Magnetic moments of Mn23B2C4 (Imm2)

The starting structure is Materials Project mp-1222165.

VASP relaxed the atoms and the lattice in PBE, with PBE PAW potentials (B, C, Mn_pv), a 520 eV cutoff, Gaussian smearing of 0.1 eV and 5×5×5 k-points along the computed cell's own vectors. The spins are collinear and spin–orbit coupling is left out, so no moment has an orbital part. An atom's moment is the part within a sphere round it, so the atoms' moments needn't add up to the cell's. In a test, such moments on V to Ni lay typically 0.2 to 0.4 μB from measured ordered moments.

Computing times, on virtual CPUs of a shared Intel Xeon server
Method | k-points | Work | Runs | Total CPU time
PBE (VASP) | 5×5×5 | 1 cell of 29 atoms, relaxed | 2 | 7.6 h
A total includes any relaxation, mostly from another method's geometry, and further runs for band edges, spin states, other properties or references, whose cells and meshes can differ.

The PBE formation energy is against the pure elements, each relaxed by the same method, and has no fitted corrections. In a test on known compounds, such values lay typically 0.05 eV per atom from measured enthalpies, and over 0.18 in one case of ten. It doesn't show whether the crystal is stable against other compounds.

The crystal is orthorhombic, Imm2 (No. 44), with a = 7.352 Å, b = 10.440 Å, c = 7.354 Å. These and the sites are of the conventional cell, and the computed one has 29 atoms.

Element | Site | Position | Spin moment in PBE (μB)
B | 4c | 0.2724, 0, 0.2699 | −0.06
C | 4d | 0, 0.2772, 0.9974 | −0.05
C | 4c | 0.2757, 0, 0.7218 | −0.05
Mn | 8e | 0.1675, 0.1739, 0.1700 | 0.57
Mn | 2a | 0, 0, 0.3483 | 0.72
Mn | 8e | 0.3308, 0.3318, 0.3332 | 0.57
Mn | 2a | 0, 0, 0.6663 | 0.65
Mn | 4c | 0.3408, 0, 0.9945 | 0.62
Mn | 4d | 0, 0.3794, 0.7615 | 1.30
Mn | 4d | 0, 0.3828, 0.2344 | 1.10
Mn | 8e | 0.2362, 0.3813, 0.0012 | 1.20
Mn | 2a | 0, 0, 0.0159 | 1.92
Mn | 4d | 0, 0.2499, 0.4966 | −2.25

Property | Method and value
Net spin moment of the 29-atom cell | PBE gives 14.09 μB
Formation energy | PBE gives −0.128 eV/atom
Volume | PBE gives 9.73 Å³ per atom

In PBE the state given has antiparallel spins that don't cancel, and no gap or one of under 0.1 eV. Its spins started with sizes of 4 μB on Mn. The crystal was relaxed from a start with parallel spins. No other order was tried, so the true one is left open. The relaxation kept the symmetry of the atoms and their starting spins. Any distortions of under 0.02 Å were then averaged out.